Relaxed structures: SnZnSSe

Hydrostatic pressure was applied to SnZnSSe. The atoms and the lattice relaxed at each pressure.

SnZnSSe (P-6m2), unstable to distortion according to a learned potential, relaxed in rev-vdW-DF2 (VASP):
{"group": "P-6m2", "cell": {"a": 3.879, "c": 17.923}, "sites": [["S", "2g", 0, 0, 0.3869], ["Se", "2h", "1/3", "2/3", 0.2067], ["Sn", "2g", 0, 0, 0.1187], ["Zn", "2i", "2/3", "1/3", 0.381]]}

SnZnSSe (P-6m2), at 1 GPa, relaxed in rev-vdW-DF2 (VASP):
{"group": "P-6m2", "cell": {"a": 3.856, "c": 17.155}, "sites": [["S", "2g", 0, 0, 0.3898], ["Se", "2h", "1/3", "2/3", 0.2094], ["Sn", "2g", 0, 0, 0.1171], ["Zn", "2i", "2/3", "1/3", 0.3809]]}

SnZnSSe (P-6m2), at 2 GPa, relaxed in rev-vdW-DF2 (VASP):
{"group": "P-6m2", "cell": {"a": 3.833, "c": 16.665}, "sites": [["S", "2g", 0, 0, 0.3917], ["Se", "2h", "1/3", "2/3", 0.2113], ["Sn", "2g", 0, 0, 0.1159], ["Zn", "2i", "2/3", "1/3", 0.3784]]}

SnZnSSe (P-6m2), at 4 GPa, relaxed in rev-vdW-DF2 (VASP):
{"group": "P-6m2", "cell": {"a": 3.787, "c": 16.056}, "sites": [["S", "2g", 0, 0, 0.3952], ["Se", "2h", "1/3", "2/3", 0.2144], ["Sn", "2g", 0, 0, 0.1144], ["Zn", "2i", "2/3", "1/3", 0.3734]]}
